Crystal record: RuIr2Si6 (P-3m1)

This crystal was derived from RuCo2Si6 (P-3m1; itself made from CoSi2 by substitution) by replacing Co by Mo, then replacing Mo by Ir.

How was it computed?
Structure relaxed by r2SCAN in the program VASP. Relaxed separately: PBEsol (VASP) and the machine-learned potential MACE-MPA-0.

Computing times, on virtual CPUs of a shared Intel Xeon server
Method | k-points | One run
r2SCAN (VASP) | 10×10×3 | not given
r2SCAN (GPAW) | 10×10×3 | 6.7 min on 8 CPUs
PBEsol (VASP) | 10×10×3 | not given
rSCAN (Quantum ESPRESSO) | 10×10×3 | not given
MACE-MPA-0 | n/a | under 1 s on 1 CPU
One run is the wall time to compute the 9-atom cell from scratch, at fixed geometry with those k-points, plus any analysis of its bands, orbitals and charges, which differs between methods.

The cell's proportions changed by 31% as it relaxed. The density of states is a broadened average over interpolated bands, and can be 20% or more from the value at the Fermi level itself.

What does the calculation predict?
Method | Formation energy (eV/atom) | Volume per atom (Å³) | Bulk modulus (GPa) | Density of states at E_F (states/eV per atom)
r2SCAN | −0.432 | 15.16 | n/a | 0.44
PBEsol | −0.477 | 15.14 | n/a | 0.47
MACE-MPA-0 | −0.438 | 15.57 | 181 | n/a

It has no band gap in r2SCAN, and the states at the Fermi level are mainly Ru d, Si p and Ir d.

What is known of its stability?
At 0 K, MACE-MPA-0 finds no imaginary vibration in a supercell of 36 atoms.

Where are the atoms?
The crystal is trigonal (P-3m1). Its primitive cell in POSCAR format:
RuIr2Si6
1.0
3.9846 0 0
-1.9923 3.4508 0
0 0 9.9246
Si Ir Ru
6 2 1
Direct
0.6667 0.3333 0.4183
0.3333 0.6667 0.5817
0.3333 0.6667 0.0852
0 0 0.2448
0 0 0.7552
0.6667 0.3333 0.9148
0.6667 0.3333 0.6651
0.3333 0.6667 0.3349
0 0 0